Relaxed structures: InYS2

In InYS2, every S atom was replaced by O, Se or Te. Each began in the structure of InYS2, and the atoms and the lattice relaxed within its symmetry.

InYS2 (Cmme), relaxed in r2SCAN (VASP):
{"group": "Cmme", "cell": {"a": 6.979, "b": 14.89, "c": 3.504}, "sites": [["In", "4g", 0, 0.25, 0.2608], ["S", "8j", 0.25, 0.1015, 0], ["Y", "4d", 0, 0, 0.5]]}

InYO2 (Pmmm), unstable to distortion according to a learned potential, relaxed in PBEsol (VASP):
{"group": "Pmmm", "cell": {"a": 2.977, "b": 3.0, "c": 6.376}, "sites": [["In", "1a", 0, 0, 0], ["O", "2r", 0, 0.5, 0.3137], ["Y", "1d", 0.5, 0, 0.5]]}

InYSe2 (Cmme), unstable to distortion according to a learned potential, relaxed in PBEsol (VASP):
{"group": "Cmme", "cell": {"a": 7.176, "b": 14.886, "c": 3.606}, "sites": [["In", "4g", 0, 0.25, 0.3304], ["Se", "8j", 0.25, 0.1059, 0], ["Y", "4d", 0, 0, 0.5]]}

InYTe2 (P4/mmm), unstable to distortion according to a learned potential, relaxed in PBEsol (VASP):
{"group": "P4/mmm", "cell": {"a": 3.818, "c": 7.639}, "sites": [["In", "1c", 0.5, 0.5, 0], ["Te", "2g", 0, 0, 0.2743], ["Y", "1d", 0.5, 0.5, 0.5]]}

InYSe2 (Cmme), held on the lattice of InYS2, relaxed in r2SCAN (VASP):
{"group": "Cmme", "cell": {"a": 6.979, "b": 14.89, "c": 3.504}, "sites": [["In", "4g", 0, 0.25, 0.3418], ["Se", "8j", 0.25, 0.1076, 0], ["Y", "4d", 0, 0, 0.5]]}

InYSe2 (Cmme), held on the lattice of InYS2, relaxed in PBEsol (VASP):
{"group": "Cmme", "cell": {"a": 6.904, "b": 14.33, "c": 3.471}, "sites": [["In", "4g", 0, 0.25, 0.4506], ["Se", "8j", 0.25, 0.1113, 0], ["Y", "4d", 0, 0, 0.5]]}
